HfZrGeO6 (I4mm)

HfZrGeO6 was derived from HfZrTiO6 (I4mm; itself made from ZrO2 by substitution) by replacing Ti by Ge.

Method
Structure relaxed by r2SCAN in the program VASP. Also run on that structure: the hybrid HSE06 (VASP). Relaxed separately: PBEsol (VASP).

Computing times, on virtual CPUs of a shared Intel Xeon server
Method | k-points | One run
r2SCAN (VASP) | 9×9×9 | 4.7 min on 1 CPU
PBEsol (VASP) | 9×9×9 | 2.3 min on 1 CPU
MS-B86bl (VASP) | 9×9×9 | 3.3 min on 2 CPUs
r2SCAN+rVV10 (VASP) | 9×9×9 | 4.1 min on 2 CPUs
HSE06 (VASP) | 5×5×5 | 18 min on 16 CPUs
One run is the wall time to compute the 9-atom cell from scratch, at fixed geometry with those k-points, plus any analysis of its bands, orbitals and charges, which differs between methods.

A machine-learned potential finds that this structure, once disturbed, distorts and gains at least 276 meV per atom. The density of states is a broadened average over interpolated bands, and can be 20% or more from the value at the Fermi level itself.

Structure
The crystal is tetragonal (I4mm). Its primitive cell in JSON:
{"lattice_angstrom": [[0.0, -3.5195, 0.0], [-3.5195, 0.0, 0.0], [1.7598, -1.7598, -7.4804]], "species": ["O", "O", "O", "O", "O", "O", "Ge", "Zr", "Hf"], "fractional": [[0.9121, 0.5879, 0.1759], [0.7535, 0.7465, 0.4931], [0.2535, 0.2465, 0.4931], [0.0846, 0.4154, 0.8309], [0.5846, 0.9154, 0.8309], [0.4121, 0.0879, 0.1759], [0.3328, 0.6672, 0.3345], [0.9985, 0.0015, 0.003], [0.6685, 0.3315, 0.6629]]}

Properties
Property | r2SCAN | HSE06 | PBEsol
Band gap (eV) | 0.38 | 1.19 | 0.00
Formation energy (eV/atom) | −2.826 | n/a | −2.694
Volume per atom (Å³) | 10.30 | n/a | 10.26
Density of states at E_F (states/eV per atom) | n/a | n/a | 0.05

In r2SCAN the valence edge is mainly O p.

Stability
At 0 K, the machine-learned potential MACE-MPA-0 finds it unstable, with imaginary vibration at the zone centre (down to 181i cm⁻¹).